Tetragonal BaRuCuGe2 from first principles

BaRuCuGe2 was built from BaRuIrGe2 (I-4m2) by replacing Ir by Cu.

Method
We optimised the atoms and lattice with plane-wave r2SCAN in our DFT code, keeping the symmetry. For comparison we relaxed it with the hybrid HSE06 (our DFT code).

Computing times, on virtual CPUs of a shared AMD EPYC server
Method | k-points | One run
r2SCAN (our DFT code) | 9×9×9 | 93 s on 1 CPU
revTPSS (VASP) | 9×9×9 | not given
HSE06 (our DFT code) | 7×7×7 | 1.8 min on 4 CPUs
One run is the wall time to compute the 5-atom cell from scratch, at fixed geometry with those k-points, plus any analysis of its bands, orbitals and charges, which differs between methods.

The cell's proportions changed by 23% as it relaxed. The plasma energy is the unscreened one, from the bands' slopes on the Fermi surface, which was sampled on a fine grid of its own, and not on the k-mesh. It is not the plasmon's energy, which is shifted by transitions between bands. Among metals that have been measured, Drude fits to optical data mostly come within 10% of such values for simple and noble metals. They are up to about 40% lower for transition metals and their compounds, and lower still for strongly correlated ones. The mean over directions is a root mean square, and can be far from the value in any one direction: here the values in the basal plane and along c differ by a factor of up to 2.8. The resistivity is only the part that phonons cause in a perfect, ordered crystal, by the Boltzmann equation with harmonic phonons and no thermal expansion. In tests, half of 74 compounds measured 1.1 to 2 times r2SCAN's value, or 1.2 to 2.1 times PBEsol's, in part from their defects. A quarter measured more, carbides often several times as much, and a few about a third less than was computed. The mean over directions is the inverse of the mean conductivity, and is near a polycrystal's value. HSE06 tends to make a metal's bands too wide and its moments too large, so a GGA is often nearer to measurement.

Structure
The crystal is tetragonal (I-4m2). Its primitive cell in fractional coordinates:
a, b, c = 4.027, 4.027, 7.184 Å; α, β, γ = 106.28°, 73.72°, 90°
Ge 0.3524 0.6476 0.2953
Ge 0.6476 0.3524 0.7047
Ru 0.25 0.25 0.5
Ba 0 0 0
Cu 0.75 0.75 0.5

Stability
At 0 K, r2SCAN finds no imaginary vibration in a supercell of 320 atoms.

Properties
Property | Method and value
Formation energy (eV/atom) | r2SCAN gives −0.390, HSE06 gives −0.360
Volume per atom (Å³) | r2SCAN gives 21.39, HSE06 gives 21.25
Resistivity from phonons at 300 K (mean over directions), in μΩ cm | r2SCAN gives 38.3
Drude plasma energy (mean over directions), in eV | r2SCAN gives 3.42

It has no band gap in r2SCAN. It has none in HSE06 either. The machine-learned potential SevenNet-0 has no result, as it relaxes the crystal to another structure.